Relaxed structures: BaSnF4

A uniaxial stress strained BaSnF4 along [110]. Positive strain is tensile. Indices refer to the conventional cell of the ordered crystal (P4/nmm). The atoms and the rest of the lattice relaxed, so that the only stress is the imposed one.

BaSnF4 (P4/nmm), relaxed in PBE+D3(BJ):
{"group": "P4/nmm", "origin": 2, "cell": {"a": 4.403, "c": 10.873}, "sites": [["Ba", "2c", 0.25, 0.25, 0.6341], ["F", "2b", 0.25, 0.75, 0.5], ["F", "2c", 0.25, 0.25, 0.3146], ["F", "4f", 0.25, 0.75, 0.1805], ["Sn", "2c", 0.25, 0.25, 0.1218]]}

BaSnF4 (P4/nmm), +1% uniaxial strain along [110], relaxed in PBE+D3(BJ):
{"group": "Cmme", "cell": {"a": 6.199, "b": 6.289, "c": 10.831}, "sites": [["Ba", "4g", 0, 0.25, 0.3661], ["F", "4b", 0.25, 0, 0.5], ["F", "4g", 0, 0.25, 0.6848], ["F", "8l", 0.25, 0, 0.1804], ["Sn", "4g", 0, 0.25, 0.878]]}

BaSnF4 (P4/nmm), +2% uniaxial strain along [110], relaxed in PBE+D3(BJ):
{"group": "Cmme", "cell": {"a": 6.173, "b": 6.351, "c": 10.788}, "sites": [["Ba", "4g", 0, 0.25, 0.3663], ["F", "4b", 0.25, 0, 0.5], ["F", "4g", 0, 0.25, 0.6842], ["F", "8l", 0.25, 0, 0.1803], ["Sn", "4g", 0, 0.25, 0.8779]]}

BaSnF4 (P4/nmm), +3% uniaxial strain along [110], relaxed in PBE+D3(BJ):
{"group": "Cmme", "cell": {"a": 6.147, "b": 6.413, "c": 10.744}, "sites": [["Ba", "4g", 0, 0.25, 0.3665], ["F", "4b", 0.25, 0, 0.5], ["F", "4g", 0, 0.25, 0.6835], ["F", "8l", 0.25, 0, 0.1802], ["Sn", "4g", 0, 0.25, 0.8778]]}

BaSnF4 (P4/nmm), +3% uniaxial strain along [110], other dimensions held, relaxed in PBE+D3(BJ):
{"group": "Cmme", "cell": {"a": 6.226, "b": 6.413, "c": 10.873}, "sites": [["Ba", "4g", 0, 0.25, 0.3688], ["F", "4b", 0.25, 0, 0.5], ["F", "4g", 0, 0.25, 0.6805], ["F", "8l", 0.25, 0, 0.1842], ["Sn", "4g", 0, 0.25, 0.8721]]}
